Relaxed structures: LaY2Cu

In LaY2Cu, every Y atom was replaced by Sc, Er or Lu. Each began in the structure of LaY2Cu, and the atoms and the lattice relaxed within its symmetry.

LaY2Cu (P4mm), relaxed in LDA (our DFT code):
{"group": "P4mm", "cell": {"a": 3.486, "c": 8.482}, "sites": [["Cu", "1b", 0.5, 0.5, 0.2208], ["La", "1a", 0, 0, 0.9998], ["Y", "1a", 0, 0, 0.3979], ["Y", "1b", 0.5, 0.5, 0.6904]]}

LaY2Cu (P4mm), relaxed in BEEF-vdW (VASP):
{"group": "P4mm", "cell": {"a": 3.602, "c": 8.845}, "sites": [["Cu", "1b", 0.5, 0.5, 0.2228], ["La", "1a", 0, 0, 0.998], ["Y", "1a", 0, 0, 0.4006], ["Y", "1b", 0.5, 0.5, 0.6875]]}

LaY2Cu (P4mm), relaxed in r2SCAN+SOC (our DFT code):
{"group": "P4mm", "cell": {"a": 3.574, "c": 8.99}, "sites": [["Cu", "1b", 0.5, 0.5, 0.2238], ["La", "1a", 0, 0, 0.0054], ["Y", "1a", 0, 0, 0.3913], ["Y", "1b", 0.5, 0.5, 0.6883]]}

LaY2Cu (P4mm), relaxed in HSE06 (our DFT code):
{"group": "P4mm", "cell": {"a": 3.581, "c": 9.13}, "sites": [["Cu", "1b", 0.5, 0.5, 0.2248], ["La", "1a", 0, 0, 0.0009], ["Y", "1a", 0, 0, 0.3938], ["Y", "1b", 0.5, 0.5, 0.6894]]}

LaY2Cu (P4mm), relaxed in HSE12s (our DFT code):
{"group": "P4mm", "cell": {"a": 3.601, "c": 9.142}, "sites": [["Cu", "1b", 0.5, 0.5, 0.2243], ["La", "1a", 0, 0, 0.0001], ["Y", "1a", 0, 0, 0.3952], ["Y", "1b", 0.5, 0.5, 0.6894]]}

LaY2Cu (P4mm), relaxed in WC (SIESTA):
{"group": "P4mm", "cell": {"a": 3.516, "c": 8.615}, "sites": [["Cu", "1b", 0.5, 0.5, 0.2214], ["La", "1a", 0, 0, 0.0005], ["Y", "1a", 0, 0, 0.3976], ["Y", "1b", 0.5, 0.5, 0.6894]]}

LaSc2Cu (P4mm), relaxed in r2SCAN (our DFT code):
{"group": "P4mm", "cell": {"a": 3.427, "c": 8.292}, "sites": [["Cu", "1b", 0.5, 0.5, 0.2529], ["La", "1a", 0, 0, 0.9896], ["Sc", "1a", 0, 0, 0.4015], ["Sc", "1b", 0.5, 0.5, 0.6649]]}

LaSc2Cu (P4mm), relaxed in PBEsol (VASP):
{"group": "P4mm", "cell": {"a": 3.373, "c": 8.136}, "sites": [["Cu", "1b", 0.5, 0.5, 0.2463], ["La", "1a", 0, 0, 0.9878], ["Sc", "1a", 0, 0, 0.4053], ["Sc", "1b", 0.5, 0.5, 0.6695]]}

LaSc2Cu (P4mm), relaxed in LDA (our DFT code):
{"group": "P4mm", "cell": {"a": 3.333, "c": 7.963}, "sites": [["Cu", "1b", 0.5, 0.5, 0.248], ["La", "1a", 0, 0, 0.9871], ["Sc", "1a", 0, 0, 0.4054], ["Sc", "1b", 0.5, 0.5, 0.6683]]}

LaSc2Cu (P4mm), relaxed in r2SCAN+SOC (our DFT code):
{"group": "P4mm", "cell": {"a": 3.43, "c": 8.271}, "sites": [["Cu", "1b", 0.5, 0.5, 0.2526], ["La", "1a", 0, 0, 0.9899], ["Sc", "1a", 0, 0, 0.4013], ["Sc", "1b", 0.5, 0.5, 0.6652]]}

LaSc2Cu (P4mm), relaxed in HSE06 (our DFT code):
{"group": "P4mm", "cell": {"a": 3.433, "c": 8.433}, "sites": [["Cu", "1b", 0.5, 0.5, 0.2512], ["La", "1a", 0, 0, 0.987], ["Sc", "1a", 0, 0, 0.4036], ["Sc", "1b", 0.5, 0.5, 0.6671]]}

LaSc2Cu (P4mm), relaxed in HSE12s (our DFT code):
{"group": "P4mm", "cell": {"a": 3.445, "c": 8.48}, "sites": [["Cu", "1b", 0.5, 0.5, 0.2499], ["La", "1a", 0, 0, 0.9864], ["Sc", "1a", 0, 0, 0.405], ["Sc", "1b", 0.5, 0.5, 0.6676]]}

LaSc2Cu (P4mm), relaxed in WC (SIESTA):
{"group": "P4mm", "cell": {"a": 3.369, "c": 8.099}, "sites": [["Cu", "1b", 0.5, 0.5, 0.2478], ["La", "1a", 0, 0, 0.9885], ["Sc", "1a", 0, 0, 0.4046], ["Sc", "1b", 0.5, 0.5, 0.668]]}

LaLu2Cu (P4mm), relaxed in PBEsol (VASP):
{"group": "P4mm", "cell": {"a": 3.452, "c": 8.476}, "sites": [["Cu", "1b", 0.5, 0.5, 0.2303], ["La", "1a", 0, 0, 0.9929], ["Lu", "1a", 0, 0, 0.4027], ["Lu", "1b", 0.5, 0.5, 0.683]]}

LaLu2Cu (P4mm), relaxed in LDA (our DFT code):
{"group": "P4mm", "cell": {"a": 3.4, "c": 8.292}, "sites": [["Cu", "1b", 0.5, 0.5, 0.2324], ["La", "1a", 0, 0, 0.9916], ["Lu", "1a", 0, 0, 0.4038], ["Lu", "1b", 0.5, 0.5, 0.6811]]}

LaLu2Cu (P4mm), relaxed in BEEF-vdW (VASP):
{"group": "P4mm", "cell": {"a": 3.532, "c": 8.693}, "sites": [["Cu", "1b", 0.5, 0.5, 0.2316], ["La", "1a", 0, 0, 0.9906], ["Lu", "1a", 0, 0, 0.4046], ["Lu", "1b", 0.5, 0.5, 0.6821]]}

LaLu2Cu (P4mm), relaxed in r2SCAN+SOC (our DFT code):
{"group": "P4mm", "cell": {"a": 3.486, "c": 8.735}, "sites": [["Cu", "1b", 0.5, 0.5, 0.2363], ["La", "1a", 0, 0, 0.9962], ["Lu", "1a", 0, 0, 0.3973], ["Lu", "1b", 0.5, 0.5, 0.6791]]}

LaLu2Cu (P4mm), relaxed in HSE06 (our DFT code):
{"group": "P4mm", "cell": {"a": 3.512, "c": 8.991}, "sites": [["Cu", "1b", 0.5, 0.5, 0.2311], ["La", "1a", 0, 0, 0.9972], ["Lu", "1a", 0, 0, 0.3965], ["Lu", "1b", 0.5, 0.5, 0.6841]]}

LaLu2Cu (P4mm), relaxed in HSE12s (our DFT code):
{"group": "P4mm", "cell": {"a": 3.536, "c": 9.014}, "sites": [["Cu", "1b", 0.5, 0.5, 0.2303], ["La", "1a", 0, 0, 0.9966], ["Lu", "1a", 0, 0, 0.3975], ["Lu", "1b", 0.5, 0.5, 0.6845]]}

LaLu2Cu (P4mm), relaxed in WC (SIESTA):
{"group": "P4mm", "cell": {"a": 3.438, "c": 8.454}, "sites": [["Cu", "1b", 0.5, 0.5, 0.231], ["La", "1a", 0, 0, 0.9937], ["Lu", "1a", 0, 0, 0.4024], ["Lu", "1b", 0.5, 0.5, 0.6818]]}

LaSc2Cu (P4mm), held on the lattice of LaY2Cu, relaxed in r2SCAN (our DFT code):
{"group": "P4mm", "cell": {"a": 3.576, "c": 8.985}, "sites": [["Cu", "1b", 0.5, 0.5, 0.2573], ["La", "1a", 0, 0, 0.9967], ["Sc", "1a", 0, 0, 0.3945], ["Sc", "1b", 0.5, 0.5, 0.6603]]}

LaSc2Cu (P4mm), held on the lattice of LaY2Cu, relaxed in PBEsol (VASP):
{"group": "P4mm", "cell": {"a": 3.53, "c": 8.633}, "sites": [["Cu", "1b", 0.5, 0.5, 0.2541], ["La", "1a", 0, 0, 0.9923], ["Sc", "1a", 0, 0, 0.3985], ["Sc", "1b", 0.5, 0.5, 0.664]]}

LaSc2Cu (P4mm), held on the lattice of LaY2Cu, relaxed in LDA (our DFT code):
{"group": "P4mm", "cell": {"a": 3.486, "c": 8.483}, "sites": [["Cu", "1b", 0.5, 0.5, 0.2573], ["La", "1a", 0, 0, 0.9925], ["Sc", "1a", 0, 0, 0.3972], ["Sc", "1b", 0.5, 0.5, 0.6618]]}

LaSc2Cu (P4mm), held on the lattice of LaY2Cu, relaxed in r2SCAN+SOC (our DFT code):
{"group": "P4mm", "cell": {"a": 3.574, "c": 8.989}, "sites": [["Cu", "1b", 0.5, 0.5, 0.2575], ["La", "1a", 0, 0, 0.9963], ["Sc", "1a", 0, 0, 0.3946], ["Sc", "1b", 0.5, 0.5, 0.6606]]}

LaSc2Cu (P4mm), held on the lattice of LaY2Cu, relaxed in HSE06 (our DFT code):
{"group": "P4mm", "cell": {"a": 3.581, "c": 9.13}, "sites": [["Cu", "1b", 0.5, 0.5, 0.253], ["La", "1a", 0, 0, 0.9935], ["Sc", "1a", 0, 0, 0.3974], ["Sc", "1b", 0.5, 0.5, 0.665]]}

LaSc2Cu (P4mm), held on the lattice of LaY2Cu, relaxed in HSE12s (our DFT code):
{"group": "P4mm", "cell": {"a": 3.601, "c": 9.142}, "sites": [["Cu", "1b", 0.5, 0.5, 0.2526], ["La", "1a", 0, 0, 0.9913], ["Sc", "1a", 0, 0, 0.4007], ["Sc", "1b", 0.5, 0.5, 0.6643]]}

LaSc2Cu (P4mm), held on the lattice of LaY2Cu, relaxed in WC (SIESTA):
{"group": "P4mm", "cell": {"a": 3.516, "c": 8.615}, "sites": [["Cu", "1b", 0.5, 0.5, 0.2545], ["La", "1a", 0, 0, 0.9934], ["Sc", "1a", 0, 0, 0.3981], ["Sc", "1b", 0.5, 0.5, 0.6628]]}
